Relaxed structures: HgZn3SSe3

In HgZn3SSe3, one Se atom in 12 (next to 4 Zn) was replaced by P, Cl or I. All runs used one cell of 32 atoms, in which the atoms and the lattice relaxed.

HgZn3SSe3 (P1), relaxed in r2SCAN:
32
Lattice="6.7118 -6.0339 0.0015 5.4932 2.0115 6.931 -1.2205 -8.047 6.931" pbc="T T T"
Se 0.418 -2.012 1.25
Hg 3.035 -2.01 1.642
Se 3.757 -4.022 3.196
Zn 6.172 -8.046 3.524
Zn 6.173 -4.023 3.524
Se 6.781 -10.058 4.816
Se 6.782 -6.034 4.816
Se 6.782 -2.011 4.816
Zn 2.487 -8.047 5.274
Zn 9.2 -6.035 5.275
Zn 2.488 -4.024 5.274
S 3.092 -10.058 6.362
S 3.092 -6.035 6.361
S 9.805 -4.023 6.362
S 3.093 -2.012 6.361
Zn 5.377 -10.058 6.864
Zn 5.377 -6.035 6.864
Zn 12.09 -4.023 6.865
Zn 5.378 -2.012 6.863
Se 5.909 -12.07 8.182
Se 5.91 -8.047 8.182
Se 5.91 -4.023 8.181
Hg 8.527 -8.045 8.573
Hg 1.815 -6.034 8.572
Hg 8.528 -4.022 8.573
Se 9.25 -10.057 10.128
Se 2.537 -8.046 10.127
Se 9.25 -6.033 10.128
Zn 4.953 -8.047 10.455
Zn 4.953 -4.024 10.454
Se 5.562 -6.035 11.746
Zn 7.98 -10.059 12.206

HgZn3SSe3 (P1), relaxed in PBEsol:
32
Lattice="6.6672 -5.9986 0.0025 5.4578 1.9997 6.8838 -1.2121 -8.0009 6.8839" pbc="T T T"
Se 0.421 -2 1.24
Hg 3.02 -1.998 1.631
Se 3.73 -3.998 3.172
Zn 6.133 -7.999 3.499
Zn 6.134 -4 3.498
Se 6.734 -9.999 4.784
Se 6.734 -5.999 4.783
Se 6.735 -2 4.783
Zn 2.468 -8.001 5.243
Zn 9.137 -6 5.244
Zn 2.469 -4.001 5.242
S 3.068 -10 6.322
S 3.069 -6.001 6.321
S 9.738 -4 6.322
S 3.07 -2.001 6.32
Zn 5.34 -10 6.819
Zn 5.341 -6.001 6.819
Zn 12.009 -4 6.82
Zn 5.342 -2.001 6.818
Se 5.877 -12 8.126
Se 5.878 -8 8.125
Se 5.879 -4 8.125
Hg 8.476 -7.998 8.516
Hg 1.809 -5.999 8.514
Hg 8.477 -3.998 8.515
Se 9.187 -9.998 10.057
Se 2.519 -7.999 10.055
Se 9.187 -5.998 10.056
Zn 4.922 -8.001 10.382
Zn 4.923 -4.001 10.381
Se 5.524 -6.001 11.666
Zn 7.925 -10.001 12.127

P substituting for Se (next to 4 Zn) in HgZn3SSe3 (P1), 1 in 12, relaxed in r2SCAN:
32
Lattice="6.7052 -5.994 0.0076 5.4969 2.0013 6.9489 -1.1918 -7.9704 6.9152" pbc="T T T"
Se 0.41 -2.001 1.259
Hg 3.012 -1.968 1.644
Se 3.781 -3.977 3.197
Zn 6.215 -7.854 3.594
Zn 6.206 -4.116 3.606
Se 6.786 -9.967 4.807
P 6.793 -5.991 4.821
Se 6.782 -2.01 4.82
Zn 2.518 -7.963 5.255
Zn 9.051 -5.985 5.288
Zn 2.495 -3.992 5.273
S 3.117 -9.967 6.36
S 3.128 -5.982 6.367
S 9.811 -3.998 6.389
S 3.112 -1.991 6.358
Zn 5.475 -5.97 6.725
Zn 5.407 -9.966 6.862
Zn 12.09 -3.989 6.896
Zn 5.392 -1.995 6.871
Se 5.927 -11.964 8.195
Se 5.915 -7.957 8.179
Se 5.918 -3.999 8.19
Hg 8.52 -7.991 8.55
Hg 1.832 -6.001 8.55
Hg 8.521 -3.977 8.596
Se 9.261 -9.981 10.137
Se 9.282 -6 10.128
Se 2.565 -7.97 10.153
Zn 4.982 -7.975 10.454
Zn 4.972 -3.97 10.456
Se 5.592 -5.973 11.752
Zn 7.997 -9.972 12.23

P substituting for Se (next to 4 Zn) in HgZn3SSe3 (P1), 1 in 12, relaxed in PBEsol:
32
Lattice="6.6563 -5.9611 0.0123 5.4619 1.9905 6.9033 -1.1803 -7.929 6.8672" pbc="T T T"
Se 0.412 -1.991 1.25
Hg 2.996 -1.96 1.636
Se 3.755 -3.955 3.174
Zn 6.173 -7.814 3.571
Zn 6.167 -4.091 3.583
Se 6.736 -9.913 4.775
P 6.745 -5.958 4.79
Se 6.733 -2 4.787
Zn 2.5 -7.921 5.224
Zn 2.477 -3.973 5.241
Zn 8.991 -5.953 5.264
S 3.094 -9.913 6.32
S 3.106 -5.951 6.329
S 3.09 -1.981 6.317
S 9.742 -3.977 6.352
Zn 5.434 -5.939 6.686
Zn 5.37 -9.913 6.818
Zn 5.356 -1.985 6.828
Zn 12.007 -3.966 6.858
Se 5.891 -11.899 8.142
Se 5.88 -7.913 8.123
Se 5.886 -3.981 8.133
Hg 8.466 -7.947 8.499
Hg 1.826 -5.969 8.497
Hg 8.471 -3.956 8.543
Se 9.196 -9.927 10.068
Se 2.546 -7.929 10.083
Se 9.22 -5.969 10.059
Zn 4.952 -7.933 10.384
Zn 4.943 -3.95 10.385
Se 5.556 -5.942 11.672
Zn 7.944 -9.919 12.154

P substituting for Se (next to 4 Zn) in HgZn3SSe3 (P1), 1 in 12, relaxed in HSE06:
32
Lattice="6.7293 -5.9943 0.0265 5.5354 2.0006 7.0116 -1.1989 -7.9957 6.9847" pbc="T T T"
Se 0.438 -2.004 1.271
Hg 3.037 -1.969 1.668
Se 3.79 -3.98 3.226
Zn 6.229 -7.864 3.62
Zn 6.234 -4.124 3.622
Se 6.806 -9.972 4.871
P 6.815 -5.996 4.885
Se 6.809 -2.018 4.874
Zn 2.518 -7.982 5.317
Zn 2.504 -4.001 5.329
Zn 9.088 -5.99 5.362
S 3.12 -9.987 6.446
S 3.134 -5.995 6.448
S 3.128 -2 6.438
S 9.856 -3.998 6.481
Zn 5.502 -5.991 6.812
Zn 5.429 -9.989 6.944
Zn 5.425 -2.005 6.945
Zn 12.153 -3.992 6.977
Se 5.978 -11.987 8.286
Se 5.964 -7.98 8.277
Se 5.974 -4.009 8.279
Hg 8.567 -8.009 8.649
Hg 1.858 -6.022 8.64
Hg 8.574 -3.984 8.691
Se 9.299 -9.995 10.242
Se 2.571 -7.993 10.245
Se 9.322 -6.011 10.225
Zn 5.004 -3.984 10.548
Zn 5.006 -8.004 10.553
Se 5.618 -5.992 11.863
Zn 8.031 -10 12.36

Cl substituting for Se (next to 4 Zn) in HgZn3SSe3 (P1), 1 in 12, relaxed in r2SCAN (doubtful: the cells may differ in a second way, such as a distortion that only some of them made, so their differences needn't come from the stated change):
32
Lattice="6.7638 -6.043 -0.0303 5.4938 2.0044 6.9977 -1.2546 -8.0502 7.0339" pbc="T T T"
Se 0.438 -2.017 1.243
Hg 3.102 -2.141 1.652
Se 3.77 -4.127 3.266
Zn 6.201 -8.162 3.439
Zn 6.159 -3.916 3.443
Cl 6.972 -6.034 4.638
Se 6.829 -10.036 4.881
Se 6.812 -2.046 4.872
Zn 9.405 -6.039 5.214
Zn 2.503 -4.005 5.34
Zn 2.479 -8.077 5.367
S 9.853 -4.043 6.324
S 3.091 -10.077 6.435
S 3.061 -1.98 6.399
S 3.01 -6.035 6.453
Zn 5.37 -10.039 6.919
Zn 12.139 -4.055 6.865
Zn 5.346 -2.013 6.908
Zn 5.05 -6.046 7.434
Se 5.884 -12.079 8.237
Se 5.954 -8.075 8.311
Se 5.883 -3.985 8.312
Hg 8.577 -4.109 8.549
Hg 8.661 -7.97 8.669
Hg 1.732 -6.018 8.723
Se 9.266 -10.047 10.222
Se 2.539 -8.087 10.177
Se 9.298 -5.983 10.312
Zn 4.947 -8.079 10.59
Zn 4.919 -4.011 10.614
Se 5.551 -6.049 11.881
Zn 8.008 -10.059 12.3

Cl substituting for Se (next to 4 Zn) in HgZn3SSe3 (P1), 1 in 12, relaxed in PBEsol (doubtful: the cells may differ in a second way, such as a distortion that only some of them made, so their differences needn't come from the stated change):
32
Lattice="6.7153 -6.0132 -0.0283 5.4579 1.9963 6.9456 -1.2413 -8.0077 6.9747" pbc="T T T"
Se 0.448 -2.006 1.232
Hg 3.084 -2.103 1.638
Se 3.741 -4.092 3.227
Zn 6.162 -8.106 3.418
Zn 6.126 -3.906 3.417
Cl 6.905 -6.008 4.617
Se 6.778 -9.986 4.84
Se 6.762 -2.036 4.836
Zn 9.32 -6.008 5.19
Zn 2.458 -8.039 5.32
Zn 2.483 -3.979 5.298
S 9.77 -4.022 6.3
S 3.07 -10.026 6.384
S 3 -6.005 6.385
S 3.034 -1.972 6.363
Zn 12.05 -4.035 6.819
Zn 5.338 -9.996 6.867
Zn 5.309 -1.997 6.857
Zn 5.04 -6.016 7.352
Se 5.868 -12.023 8.168
Se 5.924 -8.041 8.246
Se 5.863 -3.962 8.243
Hg 8.52 -4.068 8.505
Hg 8.594 -7.942 8.609
Hg 1.752 -5.985 8.633
Se 9.205 -10.001 10.14
Se 2.518 -8.036 10.099
Se 9.228 -5.954 10.213
Zn 4.916 -8.037 10.505
Zn 4.894 -3.988 10.525
Se 5.511 -6.016 11.785
Zn 7.952 -10.009 12.212

Cl substituting for Se (next to 4 Zn) in HgZn3SSe3 (P1), 1 in 12, relaxed in HSE06 (doubtful: the cells may differ in a second way, such as a distortion that only some of them made, so their differences needn't come from the stated change):
32
Lattice="6.7985 -6.085 -0.0288 5.5315 2.0271 7.0137 -1.2646 -8.112 7.0427" pbc="T T T"
Se 0.459 -2.038 1.237
Hg 3.111 -2.093 1.661
Se 3.784 -4.112 3.242
Zn 6.226 -8.225 3.434
Zn 6.195 -3.94 3.438
Cl 7.004 -6.08 4.633
Se 6.858 -10.111 4.878
Se 6.85 -2.058 4.874
Zn 9.452 -6.087 5.252
Zn 2.514 -4.034 5.346
Zn 2.492 -8.137 5.366
S 9.891 -4.073 6.385
S 3.079 -2.004 6.443
S 3.096 -10.155 6.454
S 3.031 -6.08 6.471
Zn 5.394 -10.12 6.927
Zn 12.206 -4.076 6.887
Zn 5.387 -2.03 6.926
Zn 5.101 -6.086 7.427
Se 5.94 -12.169 8.244
Se 5.992 -8.136 8.319
Se 5.956 -4.021 8.323
Hg 8.637 -4.096 8.621
Hg 8.675 -8.048 8.701
Hg 1.748 -6.054 8.741
Se 9.319 -10.123 10.233
Se 2.546 -8.125 10.2
Se 9.342 -6.035 10.292
Zn 4.973 -8.134 10.607
Zn 4.955 -4.039 10.625
Se 5.581 -6.089 11.899
Zn 8.051 -10.14 12.33

I substituting for Se (next to 4 Zn) in HgZn3SSe3 (P1), 1 in 12, relaxed in r2SCAN:
32
Lattice="6.7963 -6.0901 -0.0049 5.5497 2.0235 7.0247 -1.2348 -8.1134 7.0315" pbc="T T T"
Hg 3.077 -2.075 1.646
Se 3.757 -4.088 3.241
Zn 6.148 -8.403 3.392
Zn 6.133 -3.774 3.399
Se 6.88 -10.171 4.898
I 6.878 -6.088 4.882
Se 6.881 -2.006 4.894
Zn 2.538 -4.047 5.35
Zn 2.519 -8.128 5.378
Zn 9.645 -6.091 5.365
S 3.129 -10.146 6.437
S 9.961 -4.038 6.41
S 3.155 -2.042 6.447
S 3.067 -6.082 6.461
Zn 5.411 -10.124 6.93
Zn 12.238 -4.051 6.948
Zn 5.441 -2.065 6.951
Zn 5.212 -6.085 7.283
Se 5.968 -0.02 8.25
Se 5.975 -12.143 8.259
Se 5.971 -8.142 8.322
Se 5.971 -4.043 8.344
Hg 8.67 -4.112 8.633
Hg 8.644 -8.107 8.681
Hg 1.812 -6.062 8.743
Se 2.605 -8.134 10.221
Se 9.369 -10.131 10.264
Se 9.315 -6.093 10.294
Zn 5.018 -8.099 10.618
Zn 4.994 -4.08 10.633
Se 5.634 -6.09 11.928
Zn 8.108 -10.13 12.338

I substituting for Se (next to 4 Zn) in HgZn3SSe3 (P1), 1 in 12, relaxed in PBEsol:
32
Lattice="6.7464 -6.0559 -0.0051 5.5105 2.0141 6.9702 -1.2241 -8.0659 6.9726" pbc="T T T"
Hg 3.061 -2.056 1.636
Se 3.726 -4.062 3.207
Zn 6.109 -8.343 3.367
Zn 6.097 -3.765 3.373
I 6.819 -6.054 4.842
Se 6.827 -10.113 4.858
Se 6.827 -1.994 4.856
Zn 2.495 -8.081 5.336
Zn 9.556 -6.056 5.328
Zn 2.516 -4.021 5.312
S 3.101 -10.088 6.389
S 3.047 -6.047 6.406
S 9.876 -4.014 6.374
S 3.124 -2.03 6.407
Zn 5.372 -10.07 6.876
Zn 12.145 -4.028 6.894
Zn 5.4 -2.049 6.896
Zn 5.194 -6.051 7.201
Se 5.949 -12.078 8.188
Se 5.94 -0.016 8.182
Se 5.942 -8.098 8.252
Se 5.944 -4.018 8.272
Hg 8.584 -8.06 8.62
Hg 8.606 -4.078 8.575
Hg 1.816 -6.024 8.664
Se 2.58 -8.083 10.133
Se 9.301 -10.073 10.178
Se 9.243 -6.054 10.204
Zn 4.983 -8.053 10.528
Zn 4.964 -4.052 10.543
Se 5.589 -6.054 11.829
Zn 8.045 -10.071 12.245

I substituting for Se (next to 4 Zn) in HgZn3SSe3 (P1), 1 in 12, relaxed in HSE06:
32
Lattice="6.8284 -6.1283 -0.002 5.5846 2.0426 7.041 -1.2443 -8.1719 7.044" pbc="T T T"
Hg 3.091 -2.061 1.666
Se 3.772 -4.095 3.227
Zn 6.178 -8.458 3.392
Zn 6.167 -3.797 3.396
Se 6.906 -10.239 4.901
I 6.905 -6.127 4.881
Se 6.913 -2.016 4.898
Zn 2.527 -8.186 5.385
Zn 9.687 -6.134 5.389
Zn 2.549 -4.077 5.361
S 3.13 -10.219 6.469
S 3.082 -6.126 6.487
S 10.001 -4.069 6.459
S 3.166 -2.059 6.487
Zn 5.434 -10.197 6.944
Zn 12.302 -4.072 6.969
Zn 5.476 -2.079 6.968
Zn 5.252 -6.127 7.288
Se 6.025 -12.227 8.272
Se 6.02 -8.197 8.333
Se 6.029 -0.017 8.264
Se 6.031 -4.074 8.355
Hg 8.676 -8.16 8.719
Hg 8.714 -4.118 8.687
Hg 1.824 -6.094 8.769
Se 2.609 -8.178 10.234
Se 9.413 -10.195 10.277
Se 9.363 -6.132 10.292
Zn 5.041 -8.153 10.633
Zn 5.023 -4.106 10.646
Se 5.659 -6.13 11.946
Zn 8.147 -10.203 12.372
